Relaxed structures: GeS2

In GeS2, a fraction x of the Ge atoms was replaced by Si. Every composition used one cell of 12 atoms with 4 of these sites, and the atoms and the lattice relaxed.

GeS2 (P42/nmc), relaxed in r2SCAN+D3(BJ) (VASP):
{"group": "P4_2/nmc", "origin": 2, "cell": {"a": 3.472, "c": 10.99}, "sites": [["Ge", "2a", 0.25, 0.75, 0.25], ["S", "4d", 0.25, 0.25, 0.3778]]}

GeS2 (P42/nmc), relaxed in rev-vdW-DF2 (VASP):
{"group": "P4_2/nmc", "origin": 2, "cell": {"a": 3.499, "c": 10.877}, "sites": [["Ge", "2a", 0.25, 0.75, 0.25], ["S", "4d", 0.25, 0.25, 0.3812]]}

GeS2 (P42/nmc), relaxed in vdW-DF (SIESTA):
{"group": "P4_2/nmc", "origin": 2, "cell": {"a": 3.599, "c": 11.385}, "sites": [["Ge", "2a", 0.25, 0.75, 0.25], ["S", "4d", 0.25, 0.25, 0.3785]]}

SiGe3S8 (I-42m), relaxed in rev-vdW-DF2 (VASP):
{"group": "I-42m", "cell": {"a": 4.9, "c": 21.847}, "sites": [["Ge", "2b", 0, 0, 0.5], ["Ge", "4d", 0, 0.5, 0.25], ["S", "8i", 0.2401, 0.2401, 0.0634], ["S", "8i", 0.2497, 0.2497, 0.3157], ["Si", "2a", 0, 0, 0]]}

SiGeS4 (I41/a), relaxed in rev-vdW-DF2 (VASP):
{"group": "I4_1/a", "origin": 2, "cell": {"a": 4.854, "c": 21.907}, "sites": [["Ge", "4b", 0, 0.25, 0.625], ["S", "16f", 0.2399, 0.0095, 0.1885], ["Si", "4a", 0, 0.25, 0.125]]}

SiGeS4 (I41/a), relaxed in vdW-DF (SIESTA):
{"group": "I4_1/a", "origin": 2, "cell": {"a": 4.966, "c": 22.918}, "sites": [["Ge", "4b", 0, 0.25, 0.625], ["S", "16f", 0.2377, 0.0116, 0.1869], ["Si", "4a", 0, 0.25, 0.125]]}

Si3GeS8 (I-42m), relaxed in rev-vdW-DF2 (VASP):
{"group": "I-42m", "cell": {"a": 4.808, "c": 21.942}, "sites": [["Ge", "2a", 0, 0, 0], ["S", "8i", 0.2402, 0.2402, 0.4362], ["S", "8i", 0.2497, 0.2497, 0.1885], ["Si", "2b", 0, 0, 0.5], ["Si", "4d", 0, 0.5, 0.25]]}

SiS2 (P42/nmc), relaxed in r2SCAN+D3(BJ) (VASP):
{"group": "P4_2/nmc", "origin": 2, "cell": {"a": 3.355, "c": 11.034}, "sites": [["S", "4d", 0.25, 0.25, 0.3711], ["Si", "2a", 0.25, 0.75, 0.25]]}

SiS2 (P42/nmc), relaxed in rev-vdW-DF2 (VASP):
{"group": "P4_2/nmc", "origin": 2, "cell": {"a": 3.369, "c": 10.974}, "sites": [["S", "4d", 0.25, 0.25, 0.3737], ["Si", "2a", 0.25, 0.75, 0.25]]}
